Relaxed structures: Pd2Ge

In Pd2Ge, every Pd atom was replaced by Ni or Pt. Each began in the structure of Pd2Ge, and the atoms and the lattice relaxed within its symmetry.

Ni2Ge (P63/mmc), held on the lattice of Pd2Ge, spin-polarized, relaxed in PBEsol (VASP):
{"group": "P6_3/mmc", "cell": {"a": 4.268, "c": 5.555}, "sites": [["Ge", "2c", "1/3", "2/3", 0.25], ["Ni", "2a", 0, 0, 0], ["Ni", "2d", "1/3", "2/3", 0.75]]}
